Computed properties of In2GaTe2Se (Immm)

The starting structure is that of InTe (Fm-3m), with 1/3 of the Te replaced by Se and 1/3 of the In replaced by Ga in one ordered arrangement.

r2SCAN: meta-GGA DFT (VASP), gave the structure
PBEsol: plane-wave DFT (VASP), relaxed for itself
PET-MAD-S 1.6: machine-learned potential, relaxed for itself

Computing times, on virtual CPUs of a shared Intel Xeon server
Method | k-points | One run
r2SCAN (VASP) | 10×10×10 | not given
r2SCAN (GPAW) | 10×10×10 | 7.8 min on 8 CPUs
PBEsol (VASP) | 10×10×10 | not given
r2SCAN+rVV10 (VASP) | 10×10×10 | not given
PET-MAD-S 1.6 | n/a | under 1 s on 1 CPU
One run is the wall time to compute the 6-atom cell from scratch, at fixed geometry with those k-points, plus any analysis of its bands, orbitals and charges, which differs between methods.

A machine-learned potential finds that this structure, once disturbed, distorts and gains at least 12 meV per atom. The density of states is a broadened average over interpolated bands, and can be 20% or more from the value at the Fermi level itself.

The crystal is orthorhombic (Immm). Its primitive cell in POSCAR format:
In2GaTe2Se
1.0
0 0 -4.2131
6.1089 0 0
-3.0544 -6.3148 2.1066
Ga Se In Te
1 1 2 2
Direct
0 0 0
0 0.5 0
0.3426 0.3426 0.6853
0.6574 0.6574 0.3147
0.3364 0.8364 0.6729
0.6636 0.1636 0.3271

At 0 K, PET-MAD-S 1.6 finds it unstable, with imaginary vibration at the zone centre (down to 82i cm⁻¹).

Property | Method and value
Formation energy (eV/atom) | r2SCAN gives −0.374, PBEsol gives −0.302, PET-MAD-S 1.6 gives −0.384
Volume per atom (Å³) | r2SCAN gives 27.09, PBEsol gives 26.24, PET-MAD-S 1.6 gives 27.08
Bulk modulus (GPa) | PET-MAD-S 1.6 gives 43
Density of states at E_F (states/eV per atom) | r2SCAN gives 0.34, PBEsol gives 0.36

It has no band gap in r2SCAN.